Relaxed structures: TiSn2S2Se4

In TiSn2S2Se4, every Ti atom was replaced by Ge, Zr, Hf or W. Each began in the structure of TiSn2S2Se4, and the atoms and the lattice relaxed within its symmetry.

TiSn2S2Se4 (P3m1), relaxed in rev-vdW-DF2 (VASP):
{"group": "P3m1", "cell": {"a": 3.701, "c": 18.014}, "sites": [["S", "1b", "1/3", "2/3", 0.4204], ["S", "1c", "2/3", "1/3", 0.2559], ["Se", "1b", "1/3", "2/3", 0.0914], ["Se", "1b", "1/3", "2/3", 0.744], ["Se", "1c", "2/3", "1/3", 0.5802], ["Se", "1c", "2/3", "1/3", 0.908], ["Sn", "1a", 0, 0, 0.3382], ["Sn", "1a", 0, 0, 0.9998], ["Ti", "1a", 0, 0, 0.662]]}

ZrSn2S2Se4 (P3m1), held on the lattice of TiSn2S2Se4, relaxed in rev-vdW-DF2 (VASP):
{"group": "P3m1", "cell": {"a": 3.7, "c": 18.009}, "sites": [["S", "1b", "1/3", "2/3", 0.4166], ["S", "1c", "2/3", "1/3", 0.2525], ["Se", "1b", "1/3", "2/3", 0.095], ["Se", "1b", "1/3", "2/3", 0.752], ["Se", "1c", "2/3", "1/3", 0.5718], ["Se", "1c", "2/3", "1/3", 0.9121], ["Sn", "1a", 0, 0, 0.0036], ["Sn", "1a", 0, 0, 0.3346], ["Zr", "1a", 0, 0, 0.6618]]}
